Relaxed structures: In2O3

One point defect at a time was put into In2O3: O vacancy; In vacancy. The perfect cell has 30 atoms. Its lattice was held, and the atoms relaxed.

A neutral O vacancy in In2O3 (R-3c), 30-atom cell, relaxed in PBE (VASP):
{"group": "C2", "cell": {"a": 9.666, "b": 5.581, "c": 14.768, "beta": 90.0}, "sites": [["In", "4c", 0.0031, 0.3312, 0.3929], ["In", "4c", 0.0079, 0.3259, 0.1115], ["In", "4c", 0.1487, 0.8298, 0.95], ["In", "4c", 0.1616, 0.8316, 0.7289], ["In", "4c", 0.1677, 0.8314, 0.44], ["In", "4c", 0.1744, 0.8306, 0.2262], ["O", "2b", 0, 0.0345, 0.5], ["O", "4c", 0.0106, 0.9784, 0.8325], ["O", "4c", 0.0227, 0.6818, 0.3324], ["O", "4c", 0.1463, 0.2123, 0.9988], ["O", "4c", 0.1481, 0.4802, 0.5003], ["O", "4c", 0.159, 0.5378, 0.8358], ["O", "4c", 0.171, 0.1294, 0.3321], ["O", "4c", 0.1811, 0.1823, 0.6674], ["O", "4c", 0.1942, 0.4851, 0.1621]]}

A neutral In vacancy in In2O3 (R-3c), 30-atom cell, spin-polarized, relaxed in PBE (VASP):
29
Lattice="-5.5806 0 0 2.7903 4.833 0 0 0 -14.7683" pbc="T T T"
In 0 3.222 -14.393
O -1.969 0.18 -13.532
O -4.44 1.615 -13.532
O -1.962 3.038 -13.532
In 0 0 -12.699
In -2.79 1.611 -11.978
O -3.928 0.004 -11.102
O -0.83 1.429 -11.102
O -3.613 3.4 -11.102
In 0 3.222 -10.259
In 0 0 -9.54
O 0.818 1.791 -8.674
O -1.649 3.229 -8.674
O 0.831 4.646 -8.674
In -2.79 1.611 -7.831
In 0 3.222 -7.1
O -3.368 0.21 -6.183
O -1.288 1.811 -6.183
O -3.715 2.812 -6.183
In -2.79 1.611 -4.56
O -1.763 0.056 -3.524
O -4.651 1.499 -3.524
O -1.957 3.279 -3.524
In 0 3.222 -2.73
In 0 0 -2.219
O -0.807 1.76 -1.174
O 1.67 3.254 -1.174
O -0.863 4.652 -1.174
In -2.79 1.611 -0.374
